Relaxed structures: MgCd2S2Se

The amount of P in MgCd2S2Se was varied, by putting it in place of one S atom (site 4 of 4) in cells of 48 and 12 atoms. In each cell the atoms and the lattice relaxed.

P substituting for S (site 4 of 4) in MgCd2S2Se (P3m1), 6.25% P, spin-polarized, relaxed in PBE:
{"group": "P3m1", "cell": {"a": 8.394, "c": 20.675}, "sites": [["Cd", "1a", 0, 0, 0.5088], ["Cd", "1a", 0, 0, 0.9952], ["Cd", "1b", "1/3", "2/3", 0.6734], ["Cd", "1c", "2/3", "1/3", 0.1583], ["Cd", "3d", 0.002, 0.501, 0.9933], ["Cd", "3d", 0.1643, 0.3285, 0.1608], ["Cd", "3d", 0.3334, 0.1667, 0.6743], ["Cd", "3d", 0.5005, 0.0009, 0.5089], ["Mg", "1b", "1/3", "2/3", 0.3336], ["Mg", "1c", "2/3", "1/3", 0.8334], ["Mg", "3d", 0.167, 0.334, 0.8321], ["Mg", "3d", 0.3341, 0.167, 0.3319], ["P", "1a", 0, 0, 0.1169], ["S", "1a", 0, 0, 0.6324], ["S", "1b", "1/3", "2/3", 0.7973], ["S", "1c", "2/3", "1/3", 0.9529], ["S", "3d", 0.0016, 0.5008, 0.1183], ["S", "3d", 0.1671, 0.3342, 0.9508], ["S", "3d", 0.3338, 0.1669, 0.7984], ["S", "3d", 0.5003, 0.0005, 0.6324], ["Se", "1b", "1/3", "2/3", 0.4591], ["Se", "1c", "2/3", "1/3", 0.2888], ["Se", "3d", 0.1674, 0.3347, 0.2909], ["Se", "3d", 0.3334, 0.1667, 0.4579]]}

P substituting for S (site 4 of 4) in MgCd2S2Se (P3m1), 25% P, relaxed in PBE:
12
Lattice="4.1642 0 0 -2.0821 3.6063 0 0 0 20.9687" pbc="T T T"
P 0 2.404 2.425
Cd 2.082 1.202 3.422
Se 2.082 1.202 6.12
Mg 0 0 7.013
Se 0 0 9.619
Cd 0 2.404 10.704
S 0 2.404 13.246
Cd 0 0 14.143
S 0 0 16.695
Mg 2.082 1.202 17.435
S 2.082 1.202 19.884
Cd 0 2.404 20.832
